Relaxed structures: TiO2

Biaxial strain was applied to TiO2 in the (001) plane. Positive strain is tensile. The atoms and the rest of the lattice relaxed, so that the only stress is the imposed one.

TiO2 (P42/mnm), -1% biaxial strain in the (001) plane, relaxed in PBEsol (GPAW):
{"group": "P4_2/mnm", "cell": {"a": 4.552, "c": 2.967}, "sites": [["O", "4g", 0.196, 0.804, 0], ["Ti", "2b", 0, 0, 0.5]]}

TiO2 (P42/mnm), -2% biaxial strain in the (001) plane, relaxed in PBEsol (GPAW):
{"group": "P4_2/mnm", "cell": {"a": 4.506, "c": 2.989}, "sites": [["O", "4g", 0.1961, 0.8039, 0], ["Ti", "2b", 0, 0, 0.5]]}

TiO2 (P42/mnm), -3% biaxial strain in the (001) plane, relaxed in PBEsol (GPAW):
{"group": "P4_2/mnm", "cell": {"a": 4.46, "c": 3.013}, "sites": [["O", "4g", 0.196, 0.804, 0], ["Ti", "2b", 0, 0, 0.5]]}

TiO2 (P42/mnm), -3% biaxial strain in the (001) plane, other dimensions held, relaxed in PBEsol (GPAW):
{"group": "P4_2/mnm", "cell": {"a": 4.46, "c": 2.947}, "sites": [["O", "4g", 0.1969, 0.8031, 0], ["Ti", "2b", 0, 0, 0.5]]}
